Relaxed structures: LaZrNi4Ga2

The amount of Fe in LaZrNi4Ga2 was varied, by putting it in place of one Ni atom (10-fold site) in cells of 32 and 8 atoms. In each cell the atoms and the lattice relaxed.

LaZrNi4Ga2 (P-6m2), relaxed in HSEsol:
{"group": "P-6m2", "cell": {"a": 4.107, "c": 8.548}, "sites": [["Ga", "2h", "1/3", "2/3", 0.2781], ["La", "1e", "2/3", "1/3", 0], ["Ni", "2g", 0, 0, 0.2054], ["Ni", "2i", "2/3", "1/3", 0.3433], ["Zr", "1b", 0, 0, 0.5]]}

Fe substituting for Ni (10-fold site) in LaZrNi4Ga2 (P-6m2), 6.25% Fe, relaxed in r2SCAN:
{"group": "P3m1", "cell": {"a": 8.238, "c": 8.8}, "sites": [["Fe", "1a", 0, 0, 0.2226], ["Ga", "1c", "2/3", "1/3", 0.2756], ["Ga", "1c", "2/3", "1/3", 0.7275], ["Ga", "3d", 0.1671, 0.3343, 0.7232], ["Ga", "3d", 0.1674, 0.3347, 0.2719], ["La", "1b", "1/3", "2/3", 0.999], ["La", "3d", 0.3258, 0.1629, 0.0029], ["Ni", "1a", 0, 0, 0.7823], ["Ni", "1b", "1/3", "2/3", 0.3457], ["Ni", "1b", "1/3", "2/3", 0.6542], ["Ni", "3d", 0.3342, 0.1671, 0.6557], ["Ni", "3d", 0.3356, 0.1678, 0.3475], ["Ni", "3d", 0.5, 0.0001, 0.7901], ["Ni", "3d", 0.5004, 0.0008, 0.2087], ["Zr", "1a", 0, 0, 0.494], ["Zr", "3d", 0.5008, 0.0015, 0.4998]]}

Fe substituting for Ni (10-fold site) in LaZrNi4Ga2 (P-6m2), 6.25% Fe, relaxed in PBEsol:
{"group": "P3m1", "cell": {"a": 8.205, "c": 8.638}, "sites": [["Fe", "1a", 0, 0, 0.2157], ["Ga", "1c", "2/3", "1/3", 0.2758], ["Ga", "1c", "2/3", "1/3", 0.7274], ["Ga", "3d", 0.1672, 0.3343, 0.7221], ["Ga", "3d", 0.1672, 0.3344, 0.2736], ["La", "1b", "1/3", "2/3", 0.999], ["La", "3d", 0.3248, 0.1624, 0.0022], ["Ni", "1a", 0, 0, 0.7879], ["Ni", "1b", "1/3", "2/3", 0.3452], ["Ni", "1b", "1/3", "2/3", 0.6548], ["Ni", "3d", 0, 0.5, 0.796], ["Ni", "3d", 0.3343, 0.1671, 0.6558], ["Ni", "3d", 0.3355, 0.1678, 0.3463], ["Ni", "3d", 0.5005, 0.001, 0.2036], ["Zr", "1a", 0, 0, 0.4947], ["Zr", "3d", 0.5008, 0.0016, 0.5002]]}

Fe substituting for Ni (10-fold site) in LaZrNi4Ga2 (P-6m2), 6.25% Fe, relaxed in HSEsol:
{"group": "P3m1", "cell": {"a": 8.203, "c": 8.564}, "sites": [["Fe", "1a", 0, 0, 0.2099], ["Ga", "1c", "2/3", "1/3", 0.2814], ["Ga", "1c", "2/3", "1/3", 0.7239], ["Ga", "3d", 0.1665, 0.333, 0.2717], ["Ga", "3d", 0.1669, 0.3338, 0.7215], ["La", "1b", "1/3", "2/3", 0.9988], ["La", "3d", 0.3249, 0.1625, 0.0043], ["Ni", "1a", 0, 0, 0.7873], ["Ni", "1b", "1/3", "2/3", 0.3429], ["Ni", "1b", "1/3", "2/3", 0.6574], ["Ni", "3d", 0.334, 0.167, 0.658], ["Ni", "3d", 0.3351, 0.1676, 0.3452], ["Ni", "3d", 0.5001, 0.0001, 0.7949], ["Ni", "3d", 0.5006, 0.0013, 0.2057], ["Zr", "1a", 0, 0, 0.4933], ["Zr", "3d", 0.5, 0, 0.5003]]}

Fe substituting for Ni (10-fold site) in LaZrNi4Ga2 (P-6m2), 6.25% Fe, relaxed in HSE06:
{"group": "P3m1", "cell": {"a": 8.287, "c": 8.662}, "sites": [["Fe", "1a", 0, 0, 0.2103], ["Ga", "1c", "2/3", "1/3", 0.2827], ["Ga", "1c", "2/3", "1/3", 0.723], ["Ga", "3d", 0.1663, 0.3326, 0.2707], ["Ga", "3d", 0.1668, 0.3337, 0.7219], ["La", "1b", "1/3", "2/3", 0.9991], ["La", "3d", 0.3257, 0.1628, 0.0047], ["Ni", "1a", 0, 0, 0.7864], ["Ni", "1b", "1/3", "2/3", 0.3433], ["Ni", "1b", "1/3", "2/3", 0.6572], ["Ni", "3d", 0.334, 0.167, 0.6577], ["Ni", "3d", 0.3351, 0.1675, 0.346], ["Ni", "3d", 0.5001, 0.0002, 0.7936], ["Ni", "3d", 0.5006, 0.0013, 0.2069], ["Zr", "1a", 0, 0, 0.4931], ["Zr", "3d", 0.0006, 0.5003, 0.5002]]}

Fe substituting for Ni (10-fold site) in LaZrNi4Ga2 (P-6m2), 25% Fe, spin-polarized, relaxed in r2SCAN:
8
Lattice="4.1531 0 0 -2.0765 3.5967 0 0 0 8.9521" pbc="T T T"
Fe 0 2.398 1.961
Ga 2.077 1.199 2.617
Ni 0 0 2.996
Zr 0 2.398 4.555
Ni 0 0 5.835
Ga 2.077 1.199 6.443
Ni 0 2.398 7.089
La 0 0 8.788

Fe substituting for Ni (10-fold site) in LaZrNi4Ga2 (P-6m2), 25% Fe, spin-polarized, relaxed in PBEsol:
8
Lattice="4.1005 0 0 -2.0503 3.5511 0 0 0 8.6866" pbc="T T T"
La 0 0 0.01
Fe 0 2.367 1.857
Ga 2.05 1.184 2.361
Ni 0 0 2.996
Zr 0 2.367 4.32
Ni 0 0 5.702
Ga 2.05 1.184 6.285
Ni 0 2.367 6.872

Fe substituting for Ni (10-fold site) in LaZrNi4Ga2 (P-6m2), 25% Fe, spin-polarized, relaxed in HSEsol:
8
Lattice="4.1422 0 0 -2.0711 3.5873 0 0 0 8.7992" pbc="T T T"
Fe 0 2.392 1.875
Ga 2.071 1.196 2.662
Ni 0 0 2.945
Zr 0 2.392 4.474
Ni 0 0 5.759
Ga 2.071 1.196 6.292
Ni 0 2.392 6.982
La 0 0 8.608

Fe substituting for Ni (10-fold site) in LaZrNi4Ga2 (P-6m2), 25% Fe, spin-polarized, relaxed in HSE06:
8
Lattice="4.1859 0 0 -2.093 3.6251 0 0 0 8.9086" pbc="T T T"
Fe 0 2.417 1.903
Ga 2.093 1.208 2.71
Ni 0 0 2.99
Zr 0 2.417 4.531
Ni 0 0 5.827
Ga 2.093 1.208 6.365
Ni 0 2.417 7.058
La 0 0 8.704
